Relaxed structures: ZrGe2Si3N8

One point defect at a time was put into ZrGe2Si3N8: N vacancy (next to 1 Ge, 2 Si and 1 Zr); Ge vacancy; Zr-on-Ge antisite. The perfect cell has 28 atoms. Its lattice was held, and the atoms relaxed.

A neutral N vacancy (next to 1 Ge, 2 Si and 1 Zr) in ZrGe2Si3N8 (Imm2), 28-atom cell, relaxed in r2SCAN (VASP):
27
Lattice="0 -5.7434 0 -5.8222 0 0 0 0 -8.1814" pbc="T T T"
Si -2.901 -2.872 -8.098
Ge -4.265 0 -7.586
N -5.779 -4.462 -7.442
N -5.779 -1.281 -7.442
Ge -1.403 0 -7.113
N -2.851 -4.307 -7.013
N -2.851 -1.437 -7.013
Zr -5.792 -2.872 -6.185
Si -2.933 -4.298 -5.074
Si -2.933 -1.446 -5.074
N -1.488 0 -5.113
N -4.155 -2.872 -4.981
N -1.641 -2.872 -5.03
N -4.245 0 -5.015
Si -5.777 0 -4.055
N -2.849 -4.193 -3.213
N -2.849 -1.551 -3.213
Ge -1.463 -2.872 -3.116
Ge -4.29 -2.872 -3.012
N -5.751 -4.304 -2.896
N -5.751 -1.439 -2.896
Zr -3.275 0 -2.005
Si -0.22 -4.319 -1.032
N -4.354 -2.872 -1.026
N -1.376 -2.872 -1.027
Si -0.22 -1.424 -1.032
N -1.379 0 -0.985

A neutral N vacancy (next to 1 Ge, 2 Si and 1 Zr) in ZrGe2Si3N8 (Imm2), 28-atom cell, relaxed in PBEsol (VASP):
27
Lattice="0 -5.7442 0 -5.8217 0 0 0 0 -8.1876" pbc="T T T"
Si -2.905 -2.872 -8.103
Ge -4.262 0 -7.584
N -5.778 -4.458 -7.438
N -5.778 -1.286 -7.438
Ge -1.401 0 -7.118
N -2.853 -4.308 -7.018
N -2.853 -1.436 -7.018
Zr -5.793 -2.872 -6.186
Si -2.932 -4.303 -5.082
Si -2.932 -1.441 -5.082
N -1.499 0 -5.114
N -4.156 -2.872 -4.988
N -1.642 -2.872 -5.04
N -4.245 0 -5.03
Si -5.776 0 -4.06
N -2.849 -4.198 -3.214
N -2.849 -1.546 -3.214
Ge -1.461 -2.872 -3.117
Ge -4.296 -2.872 -3.02
N -5.748 -4.306 -2.899
N -5.748 -1.438 -2.899
Zr -3.254 0 -2.006
Si -0.202 -4.31 -1.031
N -4.386 -2.872 -1.025
N -1.386 -2.872 -1.028
Si -0.202 -1.434 -1.031
N -1.374 0 -0.99

A neutral Ge vacancy in ZrGe2Si3N8 (Imm2), 28-atom cell, spin-polarized, relaxed in PBEsol (VASP) (doubtful):
27
Lattice="0 -5.7442 0 -5.8217 0 0 0 0 -8.1876" pbc="T T T"
Si -2.929 -2.872 -8.167
N -0.02 -4.443 -7.338
N -0.02 -1.301 -7.338
Ge -4.397 0 -7.17
Ge -1.463 0 -7.174
N -2.938 -4.339 -7.064
N -2.938 -1.405 -7.064
Zr -5.674 -2.872 -6.091
N -1.554 0 -5.183
Si -2.848 -4.268 -5.125
N -1.578 -2.872 -5.121
Si -2.848 -1.477 -5.125
N -4.308 0 -5.117
N -3.999 -2.872 -4.955
Si -0.039 0 -4.072
N -2.808 -4.189 -3.338
N -2.808 -1.555 -3.338
Ge -1.428 -2.872 -3.09
N -0.19 -4.374 -2.934
N -0.19 -1.37 -2.934
Zr -2.919 0 -2.088
Si -5.813 -4.318 -1.028
N -1.391 -2.872 -1.029
Si -5.813 -1.426 -1.028
N -4.602 0 -0.962
N -4.534 -2.872 -0.854
N -1.277 0 -0.916

A neutral Zr-on-Ge antisite in ZrGe2Si3N8 (Imm2), 28-atom cell, relaxed in r2SCAN (VASP):
28
Lattice="0 -5.7434 0 -5.8222 0 0 0 0 -8.1814" pbc="T T T"
Si -2.896 -2.872 -8.1
N -0.003 -4.46 -7.339
N -0.003 -1.284 -7.339
Ge -4.373 0 -7.165
N -2.882 -4.354 -7.07
N -2.882 -1.389 -7.07
Ge -1.444 0 -7.139
Zr -5.788 -2.872 -6.162
N -1.538 0 -5.176
Si -2.889 -4.273 -5.129
N -4.088 -2.872 -5.127
Si -2.889 -1.47 -5.129
N -4.287 0 -5.143
N -1.647 -2.872 -5.043
Si -0.059 0 -4.087
N -2.834 -4.238 -3.306
N -2.834 -1.506 -3.306
Ge -1.474 -2.872 -3.109
N -0.098 -4.36 -2.981
Zr -4.401 -2.872 -2.994
N -0.098 -1.383 -2.981
Zr -2.907 0 -2.037
Si -0.052 -4.383 -0.97
N -1.333 -2.872 -1.037
Si -0.052 -1.36 -0.97
N -4.624 0 -0.951
N -4.393 -2.872 -0.878
N -1.275 0 -0.892

A neutral Zr-on-Ge antisite in ZrGe2Si3N8 (Imm2), 28-atom cell, relaxed in PBEsol (VASP):
28
Lattice="0 -5.7442 0 -5.8217 0 0 0 0 -8.1876" pbc="T T T"
Si -2.894 -2.872 -8.108
N -0.001 -4.456 -7.343
N -0.001 -1.288 -7.343
Ge -4.37 0 -7.173
N -2.882 -4.355 -7.073
N -2.882 -1.389 -7.073
Ge -1.441 0 -7.145
Zr -5.79 -2.872 -6.163
N -1.539 0 -5.178
Si -2.893 -4.28 -5.134
N -4.094 -2.872 -5.129
Si -2.893 -1.464 -5.134
N -4.282 0 -5.144
N -1.649 -2.872 -5.047
Si -0.056 0 -4.091
N -2.837 -4.24 -3.307
N -2.837 -1.504 -3.307
Ge -1.474 -2.872 -3.11
N -0.095 -4.36 -2.978
Zr -4.4 -2.872 -2.996
N -0.095 -1.384 -2.978
Zr -2.907 0 -2.04
Si -0.048 -4.377 -0.978
N -1.332 -2.872 -1.039
Si -0.048 -1.368 -0.978
N -4.621 0 -0.955
N -4.4 -2.872 -0.881
N -1.278 0 -0.896
